Relaxed structures: CeIr2Si2

One point defect at a time was put into CeIr2Si2: Si vacancy (5-fold site); Si vacancy (4-fold site); Ce interstitial. The perfect cell has 30 atoms. Its lattice was held, and the atoms relaxed.

CeIr2Si2 (P4/nmm), spin-polarized, relaxed in LDA:
{"group": "P4/nmm", "origin": 2, "cell": {"a": 4.099, "c": 9.765}, "sites": [["Ce", "2c", 0.25, 0.25, 0.7561], ["Ir", "2b", 0.25, 0.75, 0.5], ["Ir", "2c", 0.25, 0.25, 0.1275], ["Si", "2a", 0.25, 0.75, 0], ["Si", "2c", 0.25, 0.25, 0.37]]}

A neutral Si vacancy (5-fold site) in CeIr2Si2 (P4/nmm), 30-atom cell, spin-polarized, relaxed in LDA:
{"group": "Cmm2", "cell": {"a": 5.796, "b": 17.389, "c": 9.765}, "sites": [["Ce", "2a", 0, 0, 0.7538], ["Ce", "2b", 0, 0.5, 0.2539], ["Ce", "4e", 0, 0.1634, 0.2477], ["Ce", "4e", 0, 0.3338, 0.7485], ["Ir", "2a", 0, 0, 0.1243], ["Ir", "2b", 0, 0.5, 0.868], ["Ir", "4c", 0.25, 0.25, 0.5003], ["Ir", "4e", 0, 0.1646, 0.8725], ["Ir", "4e", 0, 0.3327, 0.1316], ["Ir", "8f", 0.2408, 0.0806, 0.4983], ["Si", "2b", 0, 0.5, 0.6234], ["Si", "4c", 0.25, 0.25, 0.9993], ["Si", "4e", 0, 0.167, 0.6286], ["Si", "4e", 0, 0.3344, 0.376], ["Si", "8f", 0.2445, 0.4169, 0.0011]]}

A neutral Si vacancy (4-fold site) in CeIr2Si2 (P4/nmm), 30-atom cell, spin-polarized, relaxed in LDA:
{"group": "C222", "cell": {"a": 5.796, "b": 17.389, "c": 9.765}, "sites": [["Ce", "4k", 0.25, 0.25, 0.2416], ["Ce", "8l", 0.2463, 0.4174, 0.7566], ["Ir", "2c", 0, 0.5, 0.5], ["Ir", "2d", 0, 0, 0.5], ["Ir", "4h", 0, 0.1667, 0.5], ["Ir", "4h", 0, 0.3335, 0.5], ["Ir", "4k", 0.25, 0.25, 0.8783], ["Ir", "8l", 0.229, 0.0756, 0.1232], ["Si", "2b", 0, 0.5, 0], ["Si", "4g", 0, 0.1644, 0], ["Si", "4g", 0, 0.3394, 0], ["Si", "4k", 0.25, 0.25, 0.6321], ["Si", "8l", 0.2488, 0.0836, 0.3675]]}
